Relaxed structures: Mg2ZnO3

In Mg2ZnO3, every Mg atom was replaced by Ca or Sn. Each began in the structure of Mg2ZnO3, and the atoms and the lattice relaxed within its symmetry.

Mg2ZnO3 (P21/m), relaxed in PBEsol (our DFT code):
{"group": "P2_1/m", "cell": {"a": 5.174, "b": 2.996, "c": 7.329, "beta": 90.07}, "sites": [["Mg", "2e", 0.0849, 0.25, 0.8316], ["Mg", "2e", 0.251, 0.75, 0.4966], ["O", "2e", 0.0792, 0.25, 0.3349], ["O", "2e", 0.2444, 0.75, 0.9982], ["O", "2e", 0.4135, 0.25, 0.6627], ["Zn", "2e", 0.4166, 0.25, 0.1664]]}

Mg2ZnO3 (P21/m), relaxed in HSE06 (our DFT code):
{"group": "P2_1/m", "cell": {"a": 5.171, "b": 2.991, "c": 7.321, "beta": 90.0}, "sites": [["Mg", "2e", 0.0843, 0.25, 0.8316], ["Mg", "2e", 0.2506, 0.75, 0.4973], ["O", "2e", 0.0797, 0.25, 0.3349], ["O", "2e", 0.2438, 0.75, 0.9978], ["O", "2e", 0.4133, 0.25, 0.6625], ["Zn", "2e", 0.4166, 0.25, 0.1666]]}

Ca2ZnO3 (P21/m), unstable to distortion according to a learned potential, relaxed in r2SCAN (VASP):
{"group": "P2_1/m", "cell": {"a": 5.696, "b": 3.269, "c": 8.012, "beta": 91.34}, "sites": [["Ca", "2e", 0.0916, 0.25, 0.8385], ["Ca", "2e", 0.2542, 0.75, 0.4959], ["O", "2e", 0.0807, 0.25, 0.33], ["O", "2e", 0.2732, 0.75, 0.0115], ["O", "2e", 0.4278, 0.25, 0.6797], ["Zn", "2e", 0.4212, 0.25, 0.1595]]}

Ca2ZnO3 (P21/m), unstable to distortion according to a learned potential, relaxed in HSE06 (our DFT code):
{"group": "P2_1/m", "cell": {"a": 5.692, "b": 3.261, "c": 7.997, "beta": 91.25}, "sites": [["Ca", "2e", 0.0906, 0.25, 0.8374], ["Ca", "2e", 0.2542, 0.75, 0.495], ["O", "2e", 0.0806, 0.25, 0.3303], ["O", "2e", 0.2725, 0.75, 0.0104], ["O", "2e", 0.4274, 0.25, 0.6796], ["Zn", "2e", 0.4231, 0.25, 0.1585]]}

Sn2ZnO3 (P21/m), unstable to distortion according to a learned potential, relaxed in PBEsol (our DFT code):
{"group": "P2_1/m", "cell": {"a": 7.236, "b": 3.231, "c": 8.696, "beta": 90.09}, "sites": [["O", "2e", 0.1365, 0.75, 0.7658], ["O", "2e", 0.343, 0.25, 0.0645], ["O", "2e", 0.446, 0.25, 0.7349], ["Sn", "2e", 0.1884, 0.25, 0.6178], ["Sn", "2e", 0.2681, 0.75, 0.2289], ["Zn", "2e", 0.374, 0.75, 0.8828]]}

Sn2ZnO3 (P21/m), unstable to distortion according to a learned potential, relaxed in r2SCAN (VASP):
{"group": "P2_1/m", "cell": {"a": 7.366, "b": 3.237, "c": 8.977, "beta": 92.9}, "sites": [["O", "2e", 0.1642, 0.25, 0.2372], ["O", "2e", 0.3394, 0.75, 0.939], ["O", "2e", 0.4694, 0.75, 0.2568], ["Sn", "2e", 0.2299, 0.75, 0.3779], ["Sn", "2e", 0.2537, 0.25, 0.7798], ["Zn", "2e", 0.3831, 0.25, 0.1143]]}

Sn2ZnO3 (P21/m), unstable to distortion according to a learned potential, relaxed in HSE06 (our DFT code):
{"group": "P2_1/m", "cell": {"a": 7.449, "b": 3.236, "c": 9.07, "beta": 90.84}, "sites": [["O", "2e", 0.1476, 0.75, 0.766], ["O", "2e", 0.3463, 0.25, 0.0642], ["O", "2e", 0.4469, 0.25, 0.745], ["Sn", "2e", 0.1972, 0.25, 0.6277], ["Sn", "2e", 0.2783, 0.75, 0.2188], ["Zn", "2e", 0.3755, 0.75, 0.8844]]}
